Relaxed structures: InP

The crystal structure of InP was changed from zinc blende to WC type or P42/mnm. The composition was held, and the atoms and the lattice relaxed within each structure's symmetry.

InP (P-6m2), unstable to distortion according to a learned potential, relaxed in r2SCAN:
{"group": "P-6m2", "cell": {"a": 3.822, "c": 3.412}, "sites": [["In", "1a", 0, 0, 0], ["P", "1d", "1/3", "2/3", 0.5]]}
